Relaxed structures: W2Mo2SeTe7

In W2Mo2SeTe7, one Te atom in 14 (site 5 of 7) was replaced by Sb or Bi. All runs used one cell of 24 atoms, in which the atoms and the lattice relaxed.

W2Mo2SeTe7 (Pm), relaxed in r2SCAN+D3(BJ):
{"group": "Pm", "cell": {"a": 6.218, "b": 3.465, "c": 14.106, "beta": 91.17}, "sites": [["Mo", "1a", 0.4152, 0, 0.5034], ["Mo", "1b", 0.055, 0.5, 0.4883], ["Se", "1a", 0.3386, 0, 0.8978], ["Te", "1a", 0.1504, 0, 0.3492], ["Te", "1a", 0.6897, 0, 0.1322], ["Te", "1a", 0.8128, 0, 0.5985], ["Te", "1b", 0.1949, 0.5, 0.0941], ["Te", "1b", 0.3201, 0.5, 0.6431], ["Te", "1b", 0.6571, 0.5, 0.3914], ["Te", "1b", 0.8399, 0.5, 0.8394], ["W", "1a", 0.947, 0, 0.9797], ["W", "1b", 0.5793, 0.5, 0.9924]]}

W2Mo2SeTe7 (Pm), relaxed in rVV10:
{"group": "Pm", "cell": {"a": 6.316, "b": 3.529, "c": 14.16, "beta": 91.26}, "sites": [["Mo", "1a", 0.0567, 0, 0.4881], ["Mo", "1b", 0.415, 0.5, 0.504], ["Se", "1b", 0.3382, 0.5, 0.8963], ["Te", "1a", 0.1937, 0, 0.0952], ["Te", "1a", 0.3206, 0, 0.6457], ["Te", "1a", 0.6566, 0, 0.3904], ["Te", "1a", 0.8392, 0, 0.837], ["Te", "1b", 0.1513, 0.5, 0.3471], ["Te", "1b", 0.6893, 0.5, 0.1344], ["Te", "1b", 0.8147, 0.5, 0.5994], ["W", "1a", 0.5796, 0, 0.9924], ["W", "1b", 0.9452, 0.5, 0.9793]]}

Sb substituting for Te (site 5 of 7) in W2Mo2SeTe7 (Pm), 1 in 14, relaxed in r2SCAN+D3(BJ):
24
Lattice="0 -6.9282 0 6.2422 -3.4641 0.1247 0.2574 3.4641 13.7678" pbc="T T T"
W 2.804 -5.196 0.133
W 2.804 -1.732 0.133
W 0.503 -6.928 0.274
W 0.508 -3.464 0.283
Se 4.253 -6.928 1.481
Se 4.253 -3.464 1.479
Te 1.107 -5.199 2.265
Te 1.107 -1.729 2.265
Te 4.277 -5.196 4.959
Te 4.277 -1.732 4.959
Te 1.173 -3.464 5.566
Te 1.174 0 5.571
Mo 3.616 -6.928 6.922
Mo 3.613 -3.464 6.923
Mo 5.844 -5.206 7.174
Mo 5.844 -1.723 7.174
Te 2.034 -5.195 8.434
Te 2.034 -1.733 8.434
Te 5.182 -3.464 9.126
Sb 5.187 -6.928 9.184
Te 2.432 -3.464 11.922
Te 2.431 0 11.922
Te 5.535 -5.195 12.544
Te 5.535 -1.733 12.544

Sb substituting for Te (site 5 of 7) in W2Mo2SeTe7 (Pm), 1 in 14, relaxed in rVV10:
24
Lattice="0 -7.0493 0 6.336 -3.5247 -0.0239 -0.0702 3.5247 13.9489" pbc="T T T"
W 2.667 -5.289 0.082
W 2.667 -1.761 0.082
W 0.35 -7.049 0.275
W 0.355 -3.525 0.283
Se 4.174 -7.049 1.422
Se 4.172 -3.525 1.42
Te 0.992 -5.289 2.291
Te 0.992 -1.76 2.291
Te 4.298 -5.286 4.895
Te 4.298 -1.763 4.895
Te 1.153 -3.525 5.598
Te 1.153 0 5.603
Mo 3.676 -7.049 6.907
Mo 3.673 -3.525 6.91
Mo 5.928 -5.301 7.127
Mo 5.928 -1.748 7.127
Te 2.111 -5.287 8.493
Te 2.111 -1.763 8.493
Te 5.296 -3.525 9.126
Sb 5.296 -7.049 9.193
Te 1.935 -3.525 12.021
Te 1.935 0 12.023
Te 5.079 -5.286 12.586
Te 5.079 -1.763 12.586

Bi substituting for Te (site 5 of 7) in W2Mo2SeTe7 (Pm), 1 in 14, relaxed in r2SCAN+D3(BJ):
24
Lattice="0 -6.9269 0 6.2344 -3.4635 -0.0372 -0.0939 3.4635 13.9142" pbc="T T T"
W 2.632 -5.195 0.1
W 2.632 -1.732 0.1
W 0.339 -6.927 0.29
W 0.343 -3.463 0.297
Se 4.115 -6.927 1.408
Se 4.115 -3.463 1.406
Te 0.984 -5.197 2.268
Te 0.984 -1.73 2.268
Te 4.211 -5.192 4.879
Te 4.211 -1.735 4.879
Te 1.112 -3.463 5.577
Te 1.119 0 5.571
Mo 3.601 -6.927 6.853
Mo 3.59 -3.463 6.863
Mo 5.826 -5.194 7.057
Mo 5.826 -1.733 7.057
Te 2.067 -5.198 8.422
Te 2.067 -1.729 8.422
Te 5.196 -3.463 9.039
Bi 5.209 -6.927 9.206
Te 1.879 -3.463 12.043
Te 1.872 0 12.044
Te 4.963 -5.193 12.582
Te 4.963 -1.734 12.582

Bi substituting for Te (site 5 of 7) in W2Mo2SeTe7 (Pm), 1 in 14, relaxed in rVV10:
24
Lattice="0 -7.0425 0 6.3314 -3.5213 -0.054 -0.1318 3.5213 14.0642" pbc="T T T"
W 2.654 -5.282 0.088
W 2.654 -1.76 0.088
W 0.339 -7.043 0.29
W 0.343 -3.521 0.298
Se 4.165 -7.043 1.426
Se 4.165 -3.521 1.424
Te 0.988 -5.284 2.305
Te 0.988 -1.759 2.305
Te 4.268 -5.278 4.902
Te 4.268 -1.765 4.902
Te 1.117 -3.521 5.626
Te 1.123 0 5.62
Mo 3.659 -7.043 6.914
Mo 3.645 -3.521 6.926
Mo 5.906 -5.283 7.124
Mo 5.906 -1.76 7.124
Te 2.101 -5.286 8.524
Te 2.101 -1.757 8.524
Te 5.273 -3.521 9.143
Bi 5.289 -7.043 9.323
Te 1.858 -3.521 12.143
Te 1.849 0 12.145
Te 4.99 -5.279 12.69
Te 4.99 -1.764 12.69
